Relaxed structures: La4FeCuO8

Biaxial strain was applied to La4FeCuO8 in the (010) plane. Positive strain is tensile. Indices refer to the conventional cell of the ordered crystal (Cmmm). On the tetragonal axes of the simpler crystal in which Fe and Cu aren't told apart, (010) is of the type {001}. The atoms and the rest of the lattice relaxed, so that the only stress is the imposed one.

La4FeCuO8 (Cmmm), spin-polarized, relaxed in PBEsol (VASP):
{"group": "Cmmm", "cell": {"a": 5.616, "b": 12.51, "c": 5.617}, "sites": [["Cu", "2c", 0, 0.5, 0.5], ["Fe", "2a", 0, 0, 0], ["La", "4i", 0, 0.3507, 0], ["La", "4j", 0, 0.1487, 0.5], ["O", "8m", 0.25, 0.25, 0.2511], ["O", "8o", 0.2373, 0, 0.2367]]}

La4FeCuO8 (Cmmm), -1.6% biaxial strain in the (010) plane, spin-polarized, relaxed in PBEsol (VASP):
{"group": "Cmmm", "cell": {"a": 5.526, "b": 12.66, "c": 5.527}, "sites": [["Cu", "2c", 0, 0.5, 0.5], ["Fe", "2a", 0, 0, 0], ["La", "4i", 0, 0.3513, 0], ["La", "4j", 0, 0.1481, 0.5], ["O", "8m", 0.25, 0.25, 0.2509], ["O", "8o", 0.2391, 0, 0.2384]]}

La4FeCuO8 (Cmmm), -0.8% biaxial strain in the (010) plane, spin-polarized, relaxed in PBEsol (VASP):
{"group": "Cmmm", "cell": {"a": 5.571, "b": 12.584, "c": 5.572}, "sites": [["Cu", "2c", 0, 0.5, 0.5], ["Fe", "2a", 0, 0, 0], ["La", "4i", 0, 0.351, 0], ["La", "4j", 0, 0.1484, 0.5], ["O", "8m", 0.25, 0.25, 0.251], ["O", "8o", 0.2382, 0, 0.2376]]}

La4FeCuO8 (Cmmm), +0.8% biaxial strain in the (010) plane, spin-polarized, relaxed in PBEsol (VASP):
{"group": "Cmmm", "cell": {"a": 5.661, "b": 12.437, "c": 5.662}, "sites": [["Cu", "2c", 0, 0.5, 0.5], ["Fe", "2a", 0, 0, 0], ["La", "4i", 0, 0.3504, 0], ["La", "4j", 0, 0.1489, 0.5], ["O", "8m", 0.25, 0.25, 0.2512], ["O", "8o", 0.2364, 0, 0.2357]]}

La4FeCuO8 (Cmmm), +1.6% biaxial strain in the (010) plane, spin-polarized, relaxed in PBEsol (VASP):
{"group": "Cmmm", "cell": {"a": 5.706, "b": 12.368, "c": 5.707}, "sites": [["Cu", "2c", 0, 0.5, 0.5], ["Fe", "2a", 0, 0, 0], ["La", "4i", 0, 0.35, 0], ["La", "4j", 0, 0.1493, 0.5], ["O", "8m", 0.25, 0.25, 0.2513], ["O", "8o", 0.2353, 0, 0.2347]]}

La4FeCuO8 (Cmmm), +1.6% biaxial strain in the (010) plane, other dimensions held, spin-polarized, relaxed in PBEsol (VASP):
{"group": "Cmmm", "cell": {"a": 5.706, "b": 12.51, "c": 5.707}, "sites": [["Cu", "2c", 0, 0.5, 0.5], ["Fe", "2a", 0, 0, 0], ["La", "4i", 0, 0.3497, 0], ["La", "4j", 0, 0.1496, 0.5], ["O", "8m", 0.25, 0.25, 0.2512], ["O", "8o", 0.2354, 0, 0.2349]]}
